Relaxed structures: La2Rh3Zn

Films of La2Rh3Zn with (10-10) faces were cut to different thicknesses. Each has the bulk's composition, and bare surfaces. Indices refer to the conventional cell of the ordered crystal (P63/mmc). The in-plane lattice was held at the bulk's, and all atoms relaxed.

La2Rh3Zn (P63/mmc), relaxed in PBEsol:
{"group": "P6_3/mmc", "cell": {"a": 5.563, "c": 8.212}, "sites": [["La", "4f", "1/3", "2/3", 0.0618], ["Rh", "6h", 0.1655, 0.3311, 0.75], ["Zn", "2a", 0, 0, 0]]}

The (10-10) surface of La2Rh3Zn (P63/mmc), 4.8 Å film, relaxed in r2SCAN:
12
Lattice="5.6505 0 0 0 8.2256 0 0 0 16.212" pbc="T T F"
La 0 0.218 6.353
Rh 2.825 2.056 6.417
La 0 3.894 6.353
Rh 1.318 6.169 7.711
Rh 4.333 6.169 7.711
Zn 2.825 0 8.106
Zn 2.825 4.113 8.106
Rh 1.318 2.056 8.501
Rh 4.333 2.056 8.501
Rh 2.825 6.169 9.795
La 0 4.331 9.859
La 0 8.007 9.859

The (10-10) surface of La2Rh3Zn (P63/mmc), 4.8 Å film, relaxed in PBEsol:
12
Lattice="5.563 0 0 0 8.2123 0 0 0 16.212" pbc="T T F"
La 0 0.25 6.376
Rh 2.781 2.053 6.433
La 0 3.856 6.376
Rh 1.299 6.159 7.689
Rh 4.264 6.159 7.689
Zn 2.781 0 8.106
Zn 2.781 4.106 8.106
Rh 1.299 2.053 8.523
Rh 4.264 2.053 8.523
La 0 4.357 9.836
Rh 2.781 6.159 9.779
La 0 7.962 9.836

The (10-10) surface of La2Rh3Zn (P63/mmc), 9.6 Å film, relaxed in r2SCAN:
24
Lattice="5.6505 0 0 0 8.2256 0 0 0 21.03" pbc="T T F"
La 0 0.237 6.381
La 0 3.876 6.381
Rh 2.825 2.056 6.507
Rh 1.391 6.169 7.474
Rh 4.26 6.169 7.474
Zn 2.825 0.011 7.996
Zn 2.825 4.101 7.996
Rh 1.405 2.056 8.764
Rh 4.245 2.056 8.764
La 0 4.595 9.762
Rh 2.825 6.169 9.774
La 0 7.743 9.762
La 2.825 0.483 11.268
Rh 0 2.056 11.256
La 2.825 3.63 11.268
Rh 1.42 6.169 12.266
Rh 4.231 6.169 12.266
Zn 0 4.124 13.034
Zn 0 8.214 13.034
Rh 1.434 2.056 13.556
Rh 4.216 2.056 13.556
Rh 0 6.169 14.523
La 2.825 4.35 14.649
La 2.825 7.989 14.649

The (10-10) surface of La2Rh3Zn (P63/mmc), 9.6 Å film, relaxed in PBEsol:
24
Lattice="5.563 0 0 0 8.2123 0 0 0 21.03" pbc="T T F"
La 0 0.269 6.462
Rh 2.781 2.053 6.544
La 0 3.838 6.462
Rh 1.366 6.159 7.507
Rh 4.197 6.159 7.507
Zn 2.781 0.009 8.036
Zn 2.781 4.097 8.036
Rh 1.376 2.053 8.797
Rh 4.187 2.053 8.797
La 0 4.614 9.789
Rh 2.781 6.159 9.79
La 0 7.704 9.789
La 2.781 0.508 11.241
Rh 0 2.053 11.24
La 2.781 3.598 11.241
Rh 1.405 6.159 12.233
Rh 4.158 6.159 12.233
Zn 0 4.115 12.994
Zn 0 8.204 12.994
Rh 1.415 2.053 13.523
Rh 4.148 2.053 13.523
Rh 0 6.159 14.486
La 2.781 4.375 14.568
La 2.781 7.944 14.568

The (10-10) surface of La2Rh3Zn (P63/mmc), 14.5 Å film, relaxed in r2SCAN:
36
Lattice="5.6505 0 0 0 8.2256 0 0 0 25.848" pbc="T T F"
La 0 0.223 6.316
La 0 3.889 6.316
Rh 2.825 2.056 6.494
Rh 1.389 6.169 7.395
Rh 4.262 6.169 7.395
Zn 2.825 0.011 7.974
Zn 2.825 4.102 7.974
Rh 1.407 2.056 8.754
Rh 4.243 2.056 8.754
La 0 4.585 9.697
Rh 2.825 6.169 9.693
La 0 7.753 9.697
La 2.825 0.501 11.282
Rh 0 2.056 11.276
La 2.825 3.612 11.282
Rh 1.397 6.169 12.153
Rh 4.253 6.169 12.153
Zn 0 0 12.924
Zn 0 4.113 12.924
Rh 1.397 2.056 13.695
Rh 4.253 2.056 13.695
La 2.825 4.614 14.566
Rh 0 6.169 14.572
La 2.825 7.724 14.566
La 0 0.472 16.151
Rh 2.825 2.056 16.155
La 0 3.64 16.151
Rh 1.407 6.169 17.094
Rh 4.243 6.169 17.094
Zn 2.825 4.124 17.874
Zn 2.825 8.215 17.874
Rh 1.389 2.056 18.453
Rh 4.262 2.056 18.453
Rh 2.825 6.169 19.354
La 0 4.336 19.532
La 0 8.002 19.532

The (10-10) surface of La2Rh3Zn (P63/mmc), 14.5 Å film, relaxed in PBEsol:
36
Lattice="5.563 0 0 0 8.2123 0 0 0 25.848" pbc="T T F"
La 0 0.261 6.439
La 0 3.845 6.439
Rh 2.781 2.053 6.568
Rh 1.366 6.159 7.467
Rh 4.197 6.159 7.467
Zn 2.781 0.009 8.053
Zn 2.781 4.097 8.053
Rh 1.377 2.053 8.822
Rh 4.186 2.053 8.822
Rh 2.781 6.159 9.748
La 0 4.606 9.76
La 0 7.713 9.76
La 2.781 0.524 11.303
Rh 0 2.053 11.288
La 2.781 3.582 11.303
Rh 1.385 6.159 12.159
Rh 4.178 6.159 12.159
Zn 0 0 12.924
Zn 0 4.106 12.924
Rh 1.385 2.053 13.689
Rh 4.178 2.053 13.689
La 2.781 4.63 14.545
La 2.781 7.689 14.545
Rh 0 6.159 14.56
La 0 0.5 16.088
Rh 2.781 2.053 16.1
La 0 3.607 16.088
Rh 1.377 6.159 17.026
Rh 4.186 6.159 17.026
Zn 2.781 4.115 17.795
Zn 2.781 8.203 17.795
Rh 1.366 2.053 18.381
Rh 4.197 2.053 18.381
Rh 2.781 6.159 19.28
La 0 4.367 19.409
La 0 7.951 19.409
